Relaxed structures: InGa6P7

In InGa6P7, one Ga atom in 12 (site 2 of 3) was replaced by Zn or Ge. All runs used one cell of 28 atoms, in which the atoms and the lattice relaxed.

InGa6P7 (P1), relaxed in r2SCAN+SOC:
28
Lattice="6.1612 -2.7582 -0.0024 4.9255 2.7579 8.63 -6.1601 -8.272 0.0013" pbc="T T T"
In 0.002 -7.095 -0.001
In 0.001 -1.58 0
P -1.939 -8.568 0.662
P -1.94 -3.053 0.663
Ga -3.688 -7.098 1.252
Ga 2.473 -4.341 1.25
P 0.631 -5.633 1.958
P 0.631 -0.118 1.959
Ga -1.25 -4.33 2.524
Ga 4.91 -1.573 2.523
P -3.089 -5.713 3.081
P 3.072 -2.956 3.079
Ga 1.249 -7.083 3.717
Ga 1.249 -1.568 3.717
P -0.618 -2.911 4.316
P 5.543 -0.154 4.314
Ga -2.482 -7.082 4.914
Ga 3.679 -4.326 4.912
P 1.854 -5.713 5.55
P 1.853 -0.198 5.55
Ga 0.017 -4.33 6.106
Ga 6.177 -1.573 6.104
P -1.866 -5.633 6.673
P 4.294 -2.876 6.671
Ga 2.455 -7.098 7.379
Ga 2.454 -1.583 7.379
P 0.704 -3.053 7.968
P 6.865 -0.296 7.966

Zn substituting for Ga (site 2 of 3) in InGa6P7 (P1), 1 in 12, relaxed in r2SCAN:
28
Lattice="6.1677 -2.7433 0.0055 4.947 2.7547 8.6382 -6.1747 -8.2454 -0.0112" pbc="T T T"
In 0.008 -1.56 0.02
P -1.94 -8.554 0.654
P -1.945 -3.037 0.661
Ga -3.692 -7.099 1.238
Ga 2.47 -4.319 1.276
P 0.622 -5.627 1.95
P 0.64 -0.108 1.968
Ga -1.251 -4.317 2.522
Zn 4.917 -1.562 2.536
P -3.092 -5.7 3.071
P 3.087 -2.936 3.076
Ga 1.243 -7.064 3.723
Ga 1.262 -1.568 3.7
P -0.622 -2.892 4.311
P 5.566 -0.156 4.314
Ga -2.462 -7.066 4.905
Ga 3.676 -4.291 4.905
P 1.856 -5.684 5.543
P 1.869 -0.193 5.546
Ga 0.015 -4.308 6.106
Ga 6.199 -1.539 6.104
P -1.87 -5.608 6.675
P 4.315 -2.852 6.666
Ga 2.456 -7.048 7.388
Ga 2.47 -1.568 7.382
P 0.715 -3.034 7.966
P 6.888 -0.29 7.987
In 4.92 -4.324 8.63

Zn substituting for Ga (site 2 of 3) in InGa6P7 (P1), 1 in 12, relaxed in PBEsol:
28
Lattice="6.1478 -2.7346 0.0044 4.9285 2.7435 8.6113 -6.1537 -8.217 -0.0083" pbc="T T T"
In 0.01 -1.554 0.021
P -1.929 -8.529 0.663
P -1.936 -3.025 0.661
Ga -3.679 -7.076 1.234
Ga 2.463 -4.303 1.273
P 0.621 -5.61 1.944
P 0.63 -0.102 1.964
Ga -1.246 -4.303 2.517
Zn 4.901 -1.558 2.528
P -3.082 -5.683 3.063
P 3.083 -2.921 3.066
Ga 1.24 -7.044 3.712
Ga 1.258 -1.565 3.687
P -0.621 -2.88 4.3
P 5.544 -0.16 4.293
Ga -2.455 -7.045 4.892
Ga 3.66 -4.278 4.89
P 1.848 -5.668 5.528
P 1.861 -0.194 5.528
Ga 0.013 -4.295 6.088
Ga 6.178 -1.535 6.082
P 4.3 -2.844 6.647
P -1.867 -5.592 6.659
Ga 2.446 -7.024 7.369
Ga 2.46 -1.563 7.361
P 0.71 -3.025 7.944
P 6.863 -0.29 7.963
In 4.901 -4.311 8.603

Zn substituting for Ga (site 2 of 3) in InGa6P7 (P1), 1 in 12, relaxed in r2SCAN+SOC:
28
Lattice="6.1656 -2.7439 0.0038 4.9427 2.7549 8.6311 -6.174 -8.2504 -0.007" pbc="T T T"
In 0.008 -1.561 0.02
P -1.94 -8.557 0.657
P -1.944 -3.038 0.662
Ga -3.693 -7.104 1.241
Ga 2.468 -4.322 1.276
P 0.621 -5.63 1.95
P 0.639 -0.108 1.967
Ga -1.253 -4.32 2.522
Zn 4.913 -1.564 2.532
P -3.092 -5.704 3.072
P 3.085 -2.937 3.075
Ga 1.239 -7.069 3.722
Ga 1.26 -1.571 3.698
P -0.624 -2.894 4.31
P 5.563 -0.155 4.309
Ga -2.464 -7.072 4.904
Ga 3.671 -4.295 4.902
P 1.853 -5.688 5.542
P 1.866 -0.193 5.542
Ga 0.012 -4.312 6.104
Ga 6.195 -1.541 6.098
P -1.872 -5.613 6.674
P 4.312 -2.854 6.661
Ga 2.451 -7.054 7.385
Ga 2.466 -1.57 7.378
P 0.711 -3.036 7.962
P 6.884 -0.29 7.981
In 4.914 -4.327 8.624

Ge substituting for Ga (site 2 of 3) in InGa6P7 (P1), 1 in 12, relaxed in r2SCAN:
28
Lattice="6.1451 -2.7261 0.0297 4.9668 2.7461 8.739 -6.1886 -8.2755 0.0007" pbc="T T T"
P -1.982 -8.572 0.636
P -1.946 -3.07 0.677
Ga -3.713 -7.08 1.271
Ga 2.456 -4.321 1.28
P 0.626 -5.633 1.993
P 0.629 -0.126 1.988
Ga -1.251 -4.333 2.558
Ge 4.887 -1.515 2.582
P -3.081 -5.735 3.122
P 3.066 -2.962 3.146
Ga 1.248 -7.057 3.771
Ga 1.239 -1.554 3.793
P -0.605 -2.928 4.37
P 5.598 -0.146 4.437
Ga -2.489 -7.091 4.982
Ga 3.686 -4.306 5.005
P 1.857 -5.705 5.604
P 1.88 -0.212 5.632
Ga 0.024 -4.338 6.182
Ga 6.194 -1.559 6.241
P -1.86 -5.651 6.744
P 4.314 -2.875 6.774
Ga 2.425 -7.09 7.445
Ga 2.473 -1.594 7.484
P 0.725 -3.08 8.068
P 6.891 -0.284 8.103
In 4.933 -4.315 8.75
In 4.93 1.181 8.732

Ge substituting for Ga (site 2 of 3) in InGa6P7 (P1), 1 in 12, relaxed in PBEsol:
28
Lattice="6.1246 -2.7144 0.0311 4.9531 2.736 8.7196 -6.1739 -8.2534 0.0046" pbc="T T T"
P -1.974 -8.547 0.642
P -1.939 -3.063 0.678
Ga -3.705 -7.058 1.274
Ga 2.446 -4.303 1.274
P 0.625 -5.614 1.99
P 0.629 -0.127 1.983
Ga -1.25 -4.319 2.558
Ge 4.868 -1.511 2.577
P -3.073 -5.721 3.119
P 3.055 -2.955 3.14
Ga 1.241 -7.036 3.762
Ga 1.234 -1.549 3.787
P -0.604 -2.922 4.364
P 5.58 -0.148 4.419
Ga -2.488 -7.075 4.974
Ga 3.67 -4.295 4.999
P 1.848 -5.692 5.597
P 1.876 -0.214 5.622
Ga 0.02 -4.326 6.172
Ga 6.171 -1.556 6.226
P -1.855 -5.641 6.733
P 4.299 -2.87 6.764
Ga 2.414 -7.072 7.434
Ga 2.463 -1.59 7.472
P 0.722 -3.075 8.054
P 6.867 -0.281 8.083
In 4.918 -4.301 8.736
In 4.913 1.179 8.715

Ge substituting for Ga (site 2 of 3) in InGa6P7 (P1), 1 in 12, relaxed in r2SCAN+SOC:
28
Lattice="6.144 -2.726 0.0295 4.966 2.7468 8.7371 -6.1883 -8.277 0.0008" pbc="T T T"
P -1.982 -8.572 0.635
P -1.945 -3.07 0.676
Ga -3.714 -7.081 1.271
Ga 2.455 -4.322 1.28
P 0.625 -5.634 1.992
P 0.629 -0.126 1.988
Ga -1.252 -4.333 2.558
Ge 4.885 -1.515 2.581
P -3.081 -5.736 3.121
P 3.065 -2.964 3.145
Ga 1.248 -7.057 3.77
Ga 1.239 -1.555 3.792
P -0.605 -2.929 4.369
P 5.598 -0.145 4.436
Ga -2.489 -7.092 4.981
Ga 3.685 -4.306 5.004
P 1.856 -5.706 5.603
P 1.88 -0.211 5.631
Ga 0.023 -4.339 6.181
Ga 6.193 -1.559 6.24
P -1.86 -5.652 6.744
P 4.313 -2.875 6.772
Ga 2.424 -7.091 7.444
Ga 2.473 -1.594 7.483
P 0.724 -3.079 8.066
P 6.89 -0.283 8.102
In 4.931 -4.316 8.747
In 4.93 1.182 8.731
